Relaxed structures: Ge2S3

In Ge2S3, every Ge atom was replaced by Si, Hf or Pb. Each began in the structure of Ge2S3, and the atoms and the lattice relaxed within its symmetry.

Ge2S3 (R-3m), relaxed in r2SCAN+rVV10 (our DFT code):
{"group": "R-3m", "cell": {"a": 3.554, "c": 26.356}, "sites": [["Ge", "6c", 0, 0, 0.394], ["S", "3a", 0, 0, 0], ["S", "6c", 0, 0, 0.2237]]}

Ge2S3 (R-3m), relaxed in rVV10 (our DFT code):
{"group": "R-3m", "cell": {"a": 3.652, "c": 26.232}, "sites": [["Ge", "6c", 0, 0, 0.3966], ["S", "3a", 0, 0, 0], ["S", "6c", 0, 0, 0.22]]}

Ge2S3 (R-3m), relaxed in LDA (VASP):
{"group": "R-3m", "cell": {"a": 3.524, "c": 25.39}, "sites": [["Ge", "6c", 0, 0, 0.3957], ["S", "3a", 0, 0, 0], ["S", "6c", 0, 0, 0.2199]]}

Ge2S3 (R-3m), relaxed in r2SCAN+rVV10+SOC (our DFT code):
{"group": "R-3m", "cell": {"a": 3.555, "c": 26.317}, "sites": [["Ge", "6c", 0, 0, 0.3939], ["S", "3a", 0, 0, 0], ["S", "6c", 0, 0, 0.2238]]}

Ge2S3 (R-3m), relaxed in SCAN+rVV10 (VASP):
{"group": "R-3m", "cell": {"a": 3.564, "c": 26.371}, "sites": [["Ge", "6c", 0, 0, 0.394], ["S", "3a", 0, 0, 0], ["S", "6c", 0, 0, 0.2236]]}

Ge2S3 (R-3m), relaxed in rev-vdW-DF2 (CP2K):
{"group": "R-3m", "cell": {"a": 3.618, "c": 25.962}, "sites": [["Ge", "6c", 0, 0, 0.3965], ["S", "3a", 0, 0, 0], ["S", "6c", 0, 0, 0.2195]]}

Si2S3 (R-3m), relaxed in r2SCAN+rVV10 (our DFT code):
{"group": "R-3m", "cell": {"a": 3.408, "c": 25.983}, "sites": [["S", "3a", 0, 0, 0], ["S", "6c", 0, 0, 0.2277], ["Si", "6c", 0, 0, 0.3915]]}

Si2S3 (R-3m), relaxed in rVV10 (our DFT code):
{"group": "R-3m", "cell": {"a": 3.469, "c": 26.041}, "sites": [["S", "3a", 0, 0, 0], ["S", "6c", 0, 0, 0.2256], ["Si", "6c", 0, 0, 0.3931]]}

Si2S3 (R-3m), relaxed in LDA (VASP):
{"group": "R-3m", "cell": {"a": 3.383, "c": 25.377}, "sites": [["S", "3a", 0, 0, 0], ["S", "6c", 0, 0, 0.2254], ["Si", "6c", 0, 0, 0.3926]]}

Si2S3 (R-3m), relaxed in r2SCAN+rVV10+SOC (our DFT code):
{"group": "R-3m", "cell": {"a": 3.409, "c": 25.953}, "sites": [["S", "3a", 0, 0, 0], ["S", "6c", 0, 0, 0.2276], ["Si", "6c", 0, 0, 0.3916]]}

Si2S3 (R-3m), relaxed in SCAN+rVV10 (VASP):
{"group": "R-3m", "cell": {"a": 3.401, "c": 26.157}, "sites": [["S", "3a", 0, 0, 0], ["S", "6c", 0, 0, 0.2286], ["Si", "6c", 0, 0, 0.3911]]}

Si2S3 (R-3m), relaxed in rev-vdW-DF2 (CP2K):
{"group": "R-3m", "cell": {"a": 3.426, "c": 25.719}, "sites": [["S", "3a", 0, 0, 0], ["S", "6c", 0, 0, 0.2253], ["Si", "6c", 0, 0, 0.3928]]}

Hf2S3 (R-3m), relaxed in r2SCAN+rVV10 (our DFT code):
{"group": "R-3m", "cell": {"a": 3.641, "c": 26.244}, "sites": [["Hf", "6c", 0, 0, 0.3898], ["S", "3a", 0, 0, 0], ["S", "6c", 0, 0, 0.2231]]}

Hf2S3 (R-3m), relaxed in rVV10 (our DFT code):
{"group": "R-3m", "cell": {"a": 3.695, "c": 26.243}, "sites": [["Hf", "6c", 0, 0, 0.3907], ["S", "3a", 0, 0, 0], ["S", "6c", 0, 0, 0.2219]]}

Hf2S3 (R-3m), relaxed in LDA (VASP):
{"group": "R-3m", "cell": {"a": 3.58, "c": 25.62}, "sites": [["Hf", "6c", 0, 0, 0.3903], ["S", "3a", 0, 0, 0], ["S", "6c", 0, 0, 0.2208]]}

Hf2S3 (R-3m), relaxed in r2SCAN+rVV10+SOC (our DFT code):
{"group": "R-3m", "cell": {"a": 3.641, "c": 26.216}, "sites": [["Hf", "6c", 0, 0, 0.3897], ["S", "3a", 0, 0, 0], ["S", "6c", 0, 0, 0.2231]]}

Hf2S3 (R-3m), relaxed in SCAN+rVV10 (VASP):
{"group": "R-3m", "cell": {"a": 3.625, "c": 26.208}, "sites": [["Hf", "6c", 0, 0, 0.3896], ["S", "3a", 0, 0, 0], ["S", "6c", 0, 0, 0.2236]]}

Hf2S3 (R-3m), relaxed in rev-vdW-DF2 (CP2K):
{"group": "R-3m", "cell": {"a": 3.631, "c": 25.732}, "sites": [["Hf", "6c", 0, 0, 0.3903], ["S", "3a", 0, 0, 0], ["S", "6c", 0, 0, 0.2211]]}

Pb2S3 (R-3m), unstable to distortion according to a learned potential, relaxed in r2SCAN+rVV10 (our DFT code):
{"group": "R-3m", "cell": {"a": 4.022, "c": 26.154}, "sites": [["Pb", "6c", 0, 0, 0.4021], ["S", "3a", 0, 0, 0], ["S", "6c", 0, 0, 0.2105]]}

Pb2S3 (R-3m), unstable to distortion according to a learned potential, relaxed in rVV10 (our DFT code):
{"group": "R-3m", "cell": {"a": 4.131, "c": 25.926}, "sites": [["Pb", "6c", 0, 0, 0.404], ["S", "3a", 0, 0, 0], ["S", "6c", 0, 0, 0.2071]]}

Pb2S3 (R-3m), unstable to distortion according to a learned potential, relaxed in LDA (VASP):
{"group": "R-3m", "cell": {"a": 3.996, "c": 24.957}, "sites": [["Pb", "6c", 0, 0, 0.4041], ["S", "3a", 0, 0, 0], ["S", "6c", 0, 0, 0.2054]]}

Pb2S3 (R-3m), unstable to distortion according to a learned potential, relaxed in r2SCAN+rVV10+SOC (our DFT code):
{"group": "R-3m", "cell": {"a": 4.007, "c": 26.188}, "sites": [["Pb", "6c", 0, 0, 0.402], ["S", "3a", 0, 0, 0], ["S", "6c", 0, 0, 0.2106]]}

Pb2S3 (R-3m), unstable to distortion according to a learned potential, relaxed in SCAN+rVV10 (VASP):
{"group": "R-3m", "cell": {"a": 4.017, "c": 26.134}, "sites": [["Pb", "6c", 0, 0, 0.4023], ["S", "3a", 0, 0, 0], ["S", "6c", 0, 0, 0.2101]]}

Pb2S3 (R-3m), unstable to distortion according to a learned potential, relaxed in rev-vdW-DF2 (CP2K):
{"group": "R-3m", "cell": {"a": 4.13, "c": 25.486}, "sites": [["Pb", "6c", 0, 0, 0.4047], ["S", "3a", 0, 0, 0], ["S", "6c", 0, 0, 0.2058]]}

Si2S3 (R-3m), held on the lattice of Ge2S3, relaxed in r2SCAN+rVV10 (our DFT code):
{"group": "R-3m", "cell": {"a": 3.554, "c": 26.356}, "sites": [["S", "3a", 0, 0, 0], ["S", "6c", 0, 0, 0.2326], ["Si", "6c", 0, 0, 0.3892]]}

Si2S3 (R-3m), held on the lattice of Ge2S3, relaxed in rVV10 (our DFT code):
{"group": "R-3m", "cell": {"a": 3.653, "c": 26.227}, "sites": [["S", "3a", 0, 0, 0], ["S", "6c", 0, 0, 0.2303], ["Si", "6c", 0, 0, 0.3911]]}

Si2S3 (R-3m), held on the lattice of Ge2S3, relaxed in LDA (VASP):
{"group": "R-3m", "cell": {"a": 3.524, "c": 25.393}, "sites": [["S", "3a", 0, 0, 0], ["S", "6c", 0, 0, 0.2299], ["Si", "6c", 0, 0, 0.3904]]}

Si2S3 (R-3m), held on the lattice of Ge2S3, relaxed in r2SCAN+rVV10+SOC (our DFT code):
{"group": "R-3m", "cell": {"a": 3.555, "c": 26.325}, "sites": [["S", "3a", 0, 0, 0], ["S", "6c", 0, 0, 0.2327], ["Si", "6c", 0, 0, 0.3891]]}

Si2S3 (R-3m), held on the lattice of Ge2S3, relaxed in SCAN+rVV10 (VASP):
{"group": "R-3m", "cell": {"a": 3.564, "c": 26.367}, "sites": [["S", "3a", 0, 0, 0], ["S", "6c", 0, 0, 0.2333], ["Si", "6c", 0, 0, 0.3889]]}

Si2S3 (R-3m), held on the lattice of Ge2S3, relaxed in rev-vdW-DF2 (CP2K):
{"group": "R-3m", "cell": {"a": 3.618, "c": 25.965}, "sites": [["S", "3a", 0, 0, 0], ["S", "6c", 0, 0, 0.2305], ["Si", "6c", 0, 0, 0.3905]]}
